Cubic Y4NiCd from first principles

The starting structure is Materials Project mp-1207794.

Method
VASP relaxed the atoms and the lattice in PBE, with PBE PAW potentials (Ni_pv, Y_sv, Cd), a 520 eV cutoff, Gaussian smearing of 0.1 eV and 4×4×4 k-points along the computed cell's own vectors. The spins are collinear and spin–orbit coupling is left out, so no moment has an orbital part. An atom's moment is the part within a sphere round it, so the atoms' moments needn't add up to the cell's.

Computing times, on virtual CPUs of a shared Intel Xeon server
Method | k-points | Work | Runs | Total CPU time
PBE (VASP) | 4×4×4 | 1 cell of 24 atoms, relaxed | 4 | 6.4 h
A total includes any relaxation, mostly from another method's geometry, and further runs for band edges, spin states, other properties or references, whose cells and meshes can differ.

The PBE formation energy is against the pure elements, each relaxed by the same method, and has no fitted corrections. In a test on known compounds, such values lay typically 0.05 eV per atom from measured enthalpies, and over 0.18 in one case of ten. It doesn't show whether the crystal is stable against other compounds.

Results
Property | Method and value
Net spin moment of the 24-atom cell | PBE gives 0.00 μB
Formation energy | PBE gives −0.312 eV/atom
Volume | PBE gives 25.87 Å³ per atom

In PBE the state given has no atom with a moment of 0.1 μB or more, and no gap or one of under 0.1 eV. Its spins started with sizes of 1.5 μB on Ni. The crystal was first relaxed from a start with parallel spins, and two other patterns of signs were then tried at that geometry. Both ended with much the same moments as the first. An order that wasn't tried may lie lower. The relaxation kept the symmetry of the atoms and their starting spins. Any distortions of under 0.02 Å were then averaged out.

Structure
The crystal is cubic, F-43m (No. 216), with a = 13.542 Å. These and the sites are of the conventional cell, and the computed one has 24 atoms.

Element | Site | Position | Spin moment in PBE (μB)
Ni | 16e | 0.1424, 0.1424, 0.6424 | 0.00
Y | 16e | 0.1512, 0.1512, 0.8488 | 0.00
Y | 24f | 0, 0, 0.3109 | 0.00
Y | 24g | 0.0638, 1/4, 1/4 | 0.00
Cd | 16e | 0.0811, 0.0811, 0.0811 | 0.00

Experiment
The measured lattice constant a is 13.56 Å (Schappacher et al., 2008), while PBE gives 13.542 Å.